Relaxed structures: Li2ZnGeTe4

In Li2ZnGeTe4, a fraction x of the Li atoms was replaced by Ag. Every composition used one cell of 8 atoms with 2 of these sites, and the atoms and the lattice relaxed.

Li2ZnGeTe4 (I-42m), relaxed in PBEsol+U (VASP):
{"group": "I-42m", "cell": {"a": 5.988, "c": 12.756}, "sites": [["Ge", "2b", 0, 0, 0.5], ["Li", "4d", 0, 0.5, 0.25], ["Te", "8i", 0.2478, 0.2478, 0.6214], ["Zn", "2a", 0, 0, 0]]}

LiAgZnGeTe4 (I-4), relaxed in PBEsol+U (VASP):
{"group": "I-4", "cell": {"a": 6.03, "c": 12.753}, "sites": [["Ag", "2d", 0, 0.5, 0.75], ["Ge", "2b", 0, 0, 0.5], ["Li", "2c", 0, 0.5, 0.25], ["Te", "8g", 0.2445, 0.7473, 0.379], ["Zn", "2a", 0, 0, 0]]}

LiAgZnGeTe4 (I-4), relaxed in HSE06 (our DFT code):
{"group": "I-4", "cell": {"a": 6.097, "c": 12.965}, "sites": [["Ag", "2d", 0, 0.5, 0.75], ["Ge", "2b", 0, 0, 0.5], ["Li", "2c", 0, 0.5, 0.25], ["Te", "8g", 0.2385, 0.7509, 0.3808], ["Zn", "2a", 0, 0, 0]]}
